Relaxed structures: Al2O3

Films of Al2O3 with (10-11) faces were cut to different thicknesses. Each has the bulk's composition, and bare surfaces. The in-plane lattice was held at the bulk's, and all atoms relaxed.

The (10-11) surface of Al2O3 (R-3c), 4.0 Å film, relaxed in PBE:
10
Lattice="5.1813 0 0 -2.2316 4.2597 0 0 0 16.5235" pbc="T T F"
O 0.472 1.777 6.284
Al 1.741 0.921 6.997
O 3.422 0.583 7.226
Al -0.65 1.938 7.633
O -1.009 3.682 7.905
O 1.727 2.123 8.619
Al 1.369 3.867 8.89
O -0.472 0.962 9.298
Al 1.209 0.625 9.527
O 0.247 4.028 10.239

The (10-11) surface of Al2O3 (R-3c), 6.0 Å film, relaxed in PBE:
15
Lattice="5.1813 0 0 -2.2316 4.2597 0 0 0 18.5083" pbc="T T F"
O 3.288 0.749 7.166
O 0.817 2.169 7.167
O -1.655 3.588 7.165
Al 1.596 0.678 7.819
Al -0.874 2.099 7.822
Al 1.836 3.519 7.824
O -0.295 0.999 9.254
O 2.416 2.42 9.256
O -0.056 3.839 9.253
Al 1.602 0.683 10.685
Al -0.869 2.102 10.686
Al 1.842 3.522 10.689
O 3.292 0.751 11.342
O 0.822 2.171 11.342
O -1.648 3.591 11.343

The (10-11) surface of Al2O3 (R-3c), 7.9 Å film, relaxed in PBE:
20
Lattice="5.1813 0 0 -2.2316 4.2597 0 0 0 20.493" pbc="T T F"
O 0.54 1.749 6.346
O 3.42 0.346 7.188
Al 1.698 0.772 7.152
Al -0.807 1.883 7.421
O -1.411 3.556 7.764
O 1.959 1.87 8.641
Al 2.008 3.691 8.716
O -0.426 1.263 9.154
Al 1.348 0.735 9.905
O 0.502 3.81 10.004
O 3.166 3.54 10.489
Al -0.629 2.355 10.588
O 1.144 1.828 11.339
Al 1.66 3.659 11.777
O 3.94 1.221 11.852
O -0.102 3.794 12.729
Al 1.525 1.207 13.072
Al -0.98 2.319 13.341
O 2.479 2.745 13.305
O 0.178 1.342 14.147

The (10-11) surface of Al2O3 (R-3c), 9.9 Å film, relaxed in PBE:
25
Lattice="5.1813 0 0 -2.2316 4.2597 0 0 0 22.4778" pbc="T T F"
O 0.417 1.847 6.364
Al 1.644 0.884 7.089
O 3.371 0.436 7.191
Al -0.873 1.983 7.531
O -1.432 3.703 7.844
O 1.903 1.953 8.568
Al 1.918 3.764 8.711
O -0.507 1.346 9.247
Al 1.262 0.715 9.75
O 0.486 3.853 9.992
O 3.129 3.539 10.468
Al -0.623 2.422 10.839
O 1.188 1.758 11.239
Al 1.672 3.625 11.639
O 3.799 1.176 12.01
O -0.135 3.528 12.486
Al 2.003 1.103 12.728
O 2.491 2.916 13.23
Al -0.878 2.299 13.766
O 0.62 1.281 13.91
O 3.312 0.759 14.633
Al 2.176 3.58 14.947
O -1.2 3.47 15.286
Al 1.646 0.885 15.389
O 1.553 2.442 16.114
